Relaxed structures: CaIrGaAl

One point defect at a time was put into CaIrGaAl: Al vacancy; Ga vacancy. The perfect cell has 52 atoms. Its lattice was held, and the atoms relaxed.

CaIrGaAl (R3m), relaxed in PBEsol:
{"group": "R3m", "cell": {"a": 4.271, "c": 15.532}, "sites": [["Al", "3a", 0, 0, 0.5354], ["Ca", "3a", 0, 0, 0.0001], ["Ga", "3a", 0, 0, 0.8015], ["Ir", "3a", 0, 0, 0.1889]]}

CaIrGaAl (R3m), relaxed in r2SCAN+SOC:
{"group": "R3m", "cell": {"a": 4.281, "c": 15.781}, "sites": [["Al", "3a", 0, 0, 0.4665], ["Ca", "3a", 0, 0, 0], ["Ga", "3a", 0, 0, 0.1961], ["Ir", "3a", 0, 0, 0.8115]]}

A neutral Al vacancy in CaIrGaAl (R3m), 52-atom cell, relaxed in r2SCAN:
{"group": "R3", "cell": {"a": 15.439, "c": 15.77}, "sites": [["Al", "9b", 0.0271, 0.4363, 0.3546], ["Al", "9b", 0.0511, 0.8714, 0.0229], ["Al", "9b", 0.1041, 0.7448, 0.3535], ["Al", "9b", 0.1796, 0.0519, 0.3514], ["Ca", "3a", 0, 0, 0.155], ["Ca", "9b", 0.0238, 0.4343, 0.8213], ["Ca", "9b", 0.0508, 0.8718, 0.4864], ["Ca", "9b", 0.1006, 0.7439, 0.8204], ["Ca", "9b", 0.1744, 0.0508, 0.8198], ["Ga", "3a", 0, 0, 0.9605], ["Ga", "9b", 0.0266, 0.4367, 0.6237], ["Ga", "9b", 0.0519, 0.8717, 0.2889], ["Ga", "9b", 0.1021, 0.7459, 0.6238], ["Ga", "9b", 0.1704, 0.0482, 0.6272], ["Ir", "3a", 0, 0, 0.3411], ["Ir", "9b", 0.0262, 0.4355, 0.0096], ["Ir", "9b", 0.0502, 0.8719, 0.6751], ["Ir", "9b", 0.1014, 0.7425, 0.0091], ["Ir", "9b", 0.1805, 0.0516, 0.0092]]}

A neutral Al vacancy in CaIrGaAl (R3m), 52-atom cell, relaxed in PBEsol:
{"group": "R3", "cell": {"a": 15.398, "c": 15.532}, "sites": [["Al", "9b", 0.0272, 0.4365, 0.3567], ["Al", "9b", 0.0511, 0.8713, 0.0256], ["Al", "9b", 0.1041, 0.7445, 0.3552], ["Al", "9b", 0.1796, 0.0519, 0.3526], ["Ca", "3a", 0, 0, 0.1555], ["Ca", "9b", 0.0231, 0.4339, 0.8211], ["Ca", "9b", 0.0508, 0.8716, 0.4861], ["Ca", "9b", 0.1004, 0.744, 0.8205], ["Ca", "9b", 0.173, 0.0506, 0.8197], ["Ga", "3a", 0, 0, 0.96], ["Ga", "9b", 0.0269, 0.4368, 0.6214], ["Ga", "9b", 0.0519, 0.8716, 0.2864], ["Ga", "9b", 0.1024, 0.746, 0.6217], ["Ga", "9b", 0.1704, 0.0483, 0.6252], ["Ir", "3a", 0, 0, 0.3416], ["Ir", "9b", 0.0261, 0.4355, 0.0096], ["Ir", "9b", 0.0502, 0.8724, 0.6757], ["Ir", "9b", 0.1014, 0.7424, 0.0095], ["Ir", "9b", 0.1806, 0.0516, 0.0098]]}

A neutral Al vacancy in CaIrGaAl (R3m), 52-atom cell, relaxed in r2SCAN+SOC:
{"group": "R3", "cell": {"a": 15.436, "c": 15.781}, "sites": [["Al", "9b", 0.027, 0.4362, 0.3545], ["Al", "9b", 0.0512, 0.8716, 0.0226], ["Al", "9b", 0.1041, 0.7448, 0.3535], ["Al", "9b", 0.1797, 0.052, 0.3515], ["Ca", "3a", 0, 0, 0.1547], ["Ca", "9b", 0.0237, 0.4343, 0.8211], ["Ca", "9b", 0.0508, 0.8719, 0.4863], ["Ca", "9b", 0.1008, 0.7439, 0.8204], ["Ca", "9b", 0.1743, 0.0506, 0.8196], ["Ga", "3a", 0, 0, 0.9604], ["Ga", "9b", 0.0265, 0.4366, 0.6239], ["Ga", "9b", 0.0519, 0.8717, 0.2893], ["Ga", "9b", 0.1021, 0.746, 0.6243], ["Ga", "9b", 0.1706, 0.0483, 0.6272], ["Ir", "3a", 0, 0, 0.3411], ["Ir", "9b", 0.0262, 0.4356, 0.0095], ["Ir", "9b", 0.0503, 0.8722, 0.6753], ["Ir", "9b", 0.1014, 0.7425, 0.009], ["Ir", "9b", 0.1806, 0.0518, 0.009]]}

A neutral Ga vacancy in CaIrGaAl (R3m), 52-atom cell, relaxed in r2SCAN:
{"group": "R3", "cell": {"a": 15.439, "c": 15.77}, "sites": [["Al", "3a", 0, 0, 0.531], ["Al", "9b", 0.0265, 0.4356, 0.2015], ["Al", "9b", 0.0495, 0.8754, 0.8568], ["Al", "9b", 0.1025, 0.7437, 0.203], ["Al", "9b", 0.1796, 0.0519, 0.2017], ["Ca", "3a", 0, 0, 0.9898], ["Ca", "9b", 0.0282, 0.4403, 0.6657], ["Ca", "9b", 0.0522, 0.8727, 0.3351], ["Ca", "9b", 0.1039, 0.7413, 0.6665], ["Ca", "9b", 0.1772, 0.0505, 0.6702], ["Ga", "9b", 0.0246, 0.4354, 0.4691], ["Ga", "9b", 0.051, 0.8721, 0.1385], ["Ga", "9b", 0.102, 0.7439, 0.47], ["Ga", "9b", 0.1803, 0.0524, 0.4717], ["Ir", "3a", 0, 0, 0.1872], ["Ir", "9b", 0.0262, 0.4364, 0.8545], ["Ir", "9b", 0.0516, 0.8723, 0.5242], ["Ir", "9b", 0.1019, 0.7436, 0.8562], ["Ir", "9b", 0.1833, 0.0519, 0.8578]]}

A neutral Ga vacancy in CaIrGaAl (R3m), 52-atom cell, relaxed in PBEsol:
{"group": "R3", "cell": {"a": 15.398, "c": 15.532}, "sites": [["Al", "3a", 0, 0, 0.5299], ["Al", "9b", 0.0275, 0.4356, 0.2052], ["Al", "9b", 0.0493, 0.8764, 0.856], ["Al", "9b", 0.1021, 0.7436, 0.206], ["Al", "9b", 0.1798, 0.0522, 0.2037], ["Ca", "3a", 0, 0, 0.9901], ["Ca", "9b", 0.0286, 0.4415, 0.6654], ["Ca", "9b", 0.0526, 0.8735, 0.3353], ["Ca", "9b", 0.1045, 0.7407, 0.6663], ["Ca", "9b", 0.1755, 0.0506, 0.6705], ["Ga", "9b", 0.0245, 0.4346, 0.4664], ["Ga", "9b", 0.0506, 0.8718, 0.1368], ["Ga", "9b", 0.102, 0.7446, 0.4674], ["Ga", "9b", 0.1811, 0.0529, 0.4695], ["Ir", "3a", 0, 0, 0.1877], ["Ir", "9b", 0.0266, 0.437, 0.855], ["Ir", "9b", 0.0515, 0.8723, 0.5246], ["Ir", "9b", 0.1017, 0.7443, 0.8561], ["Ir", "9b", 0.1844, 0.0524, 0.8584]]}

A neutral Ga vacancy in CaIrGaAl (R3m), 52-atom cell, relaxed in r2SCAN+SOC:
{"group": "R3", "cell": {"a": 15.436, "c": 15.781}, "sites": [["Al", "3a", 0, 0, 0.5314], ["Al", "9b", 0.0265, 0.4356, 0.2013], ["Al", "9b", 0.0495, 0.8751, 0.8572], ["Al", "9b", 0.1025, 0.7437, 0.2029], ["Al", "9b", 0.1796, 0.0519, 0.2017], ["Ca", "3a", 0, 0, 0.9898], ["Ca", "9b", 0.028, 0.4401, 0.6656], ["Ca", "9b", 0.0522, 0.8727, 0.3349], ["Ca", "9b", 0.1038, 0.7413, 0.6664], ["Ca", "9b", 0.1772, 0.0505, 0.6699], ["Ga", "9b", 0.0247, 0.4355, 0.4695], ["Ga", "9b", 0.051, 0.8721, 0.1386], ["Ga", "9b", 0.1021, 0.7439, 0.4702], ["Ga", "9b", 0.1802, 0.0523, 0.4717], ["Ir", "3a", 0, 0, 0.187], ["Ir", "9b", 0.0262, 0.4363, 0.8545], ["Ir", "9b", 0.0516, 0.8722, 0.5242], ["Ir", "9b", 0.1019, 0.7436, 0.8561], ["Ir", "9b", 0.1832, 0.0519, 0.8577]]}
